Relaxed structures: CrIr3

In CrIr3, every Cr atom was replaced by V, Mo, Ta or W. Each began in the structure of CrIr3, and the atoms and the lattice relaxed within its symmetry.

MoIr3 (Pm-3m), relaxed in PBEsol (VASP):
{"group": "Pm-3m", "cell": {"a": 3.85}, "sites": [["Ir", "3c", 0, 0.5, 0.5], ["Mo", "1a", 0, 0, 0]]}

WIr3 (Pm-3m), relaxed in PBEsol (VASP):
{"group": "Pm-3m", "cell": {"a": 3.859}, "sites": [["Ir", "3c", 0, 0.5, 0.5], ["W", "1a", 0, 0, 0]]}

TaIr3 (Pm-3m), held on the lattice of CrIr3, relaxed in PBEsol (VASP):
{"group": "Pm-3m", "cell": {"a": 3.779}, "sites": [["Ir", "3c", 0, 0.5, 0.5], ["Ta", "1a", 0, 0, 0]]}
